Orthorhombic PdAuSn8 from first principles

The starting structure is that of AuSn4 (Ccce), with 1/2 of the Au replaced by Pd in one ordered arrangement.

How was it computed?
We optimised the atoms and lattice with plane-wave PBE in VASP, keeping the symmetry. For comparison we relaxed it with the machine-learned potential PET-MAD-S 1.6.

Computing times, on virtual CPUs of a shared server
Method | k-points | One run
PBE (VASP) | 5×5×5 | 4 min on 2 CPUs
r2SCAN (VASP) | 5×5×5 | 4.4 min on 4 CPUs
PET-MAD-S 1.6 | n/a | under 1 s on 1 CPU
One run is the wall time to compute the 10-atom cell from scratch, at fixed geometry with those k-points, plus any analysis of its bands, orbitals and charges, which differs between methods.

The density of states is a broadened average over interpolated bands, and can be 20% or more from the value at the Fermi level itself.

Where are the atoms?
The crystal is orthorhombic (C222). Its primitive cell in extended XYZ format, in Å:
10
Lattice="3.3171 -5.8976 0 3.3171 5.8976 0 0 0 6.5513" pbc="T T T"
Pd 0 0 0
Sn 2.167 -1.487 5.501
Sn 4.468 1.487 5.501
Sn 5.562 -1.515 4.4
Sn 4.468 -1.487 1.05
Sn 5.562 1.515 2.151
Sn 2.167 1.487 1.05
Sn 1.072 -1.515 2.151
Sn 1.072 1.515 4.4
Au 3.317 0 3.276

What is known of its stability?
At 0 K, local-orbital PBEsol in the program SIESTA finds no imaginary vibration at the zone centre.

What does the calculation predict?
Property | PBE | PET-MAD-S 1.6
Formation energy (eV/atom) | −0.152 | −0.059
Volume per atom (Å³) | 25.63 | 24.88
Bulk modulus (GPa) | n/a | 54
Density of states at E_F (states/eV per atom) | 0.45 | n/a
Highest phonon at Γ (cm⁻¹) | n/a | 141

It has no band gap in PBE. With 7×7×6 k-points in place of 5×5×5, PBE gives a density of states at E_F of 0.38 states/eV per atom.